Crystal record: KTlPb2Br6 (R3)

The starting structure is a calculated one from the Alexandria database (agm004956106).

How was it computed?
We optimised the atoms and lattice with plane-wave HSE06 in VASP, keeping the symmetry. For comparison we relaxed it with r2SCAN (VASP) and the machine-learned potential PET-OMAD-S.

Computing times, on virtual CPUs of a shared Intel Xeon server
Method | k-points | One run
HSE06 (VASP) | 2×2×2 | not given
r2SCAN (VASP) | 4×4×4 | not given
SCAN (GPAW) | 4×4×4 | 13 min on 6 CPUs
sX-LDA (VASP) | 2×2×2 | not given
PET-OMAD-S | n/a | under 1 s on 1 CPU
One run is the wall time to compute the 10-atom cell from scratch, at fixed geometry with those k-points, plus any analysis of its bands, orbitals and charges, which differs between methods. Semilocal runs correct the energies, forces and stresses of HSE06 (VASP) and sX-LDA (VASP) for a coarse k-mesh, and a single run's time leaves them out.

Spin-orbit coupling is left out of the properties listed below, though the crystal holds Pb and Tl. The formation energy's elemental references include the Br2 molecule. Optical values are for the mean permittivity over polarisations, from direct transitions, broadened by 0.1 eV or more, and lack excitons, local fields and phonons. They have a k-mesh of their own (6×6×6), which can leave them a few per cent off. For HSE06 they come from its own bands, often on a coarser mesh. The onset of absorption is not the band gap. In tests on known crystals, it was typically 23% too low in PBEsol and 8% too low in r2SCAN, but 9% too high with the hybrid HSE06. In tests on transparent crystals, the index at 589 nm was typically 11% too high in PBEsol and 6% too high in r2SCAN, and 3 or 4% off with the hybrid HSE06. The HSE06 k-mesh is coarse, which can put its gap about 0.1 eV off.

Where are the atoms?
The crystal is trigonal (R3). Its primitive cell in POSCAR format:
KTlPb2Br6
1.0
4.0449 2.3353 6.923
-4.0449 2.3353 6.923
0 -4.6706 6.923
K Br Tl Pb
1 6 1 2
Direct
0.9999 0.9999 0.9999
0.0624 0.8586 0.4347
0.8586 0.4347 0.0624
0.4347 0.0624 0.8586
0.352 0.5696 0.9325
0.5696 0.9325 0.352
0.9325 0.352 0.5696
0.5005 0.5005 0.5005
0.7098 0.7098 0.7098
0.2097 0.2097 0.2097

What is known of its stability?
At 0 K, PET-OMAD-S finds no imaginary vibration in a supercell of 80 atoms.

What does the calculation predict?
Property | HSE06 | r2SCAN | PET-OMAD-S
Band gap (eV) | 3.18 | 2.92 | n/a
Formation energy (eV/atom) | −1.224 | −1.344 | −1.157
Volume per atom (Å³) | 39.24 | 38.54 | 37.24
Onset of strong absorption (10 per μm), in eV | 3.77 | 3.45 | n/a
Reflectance at 589 nm (%) | 12.4 | 14.3 | n/a
Refractive index at 589 nm | 2.08 | 2.22 | n/a

In HSE06 the gap is direct; the valence edge is mainly Br p and Pb s; the conduction edge is mainly Pb p.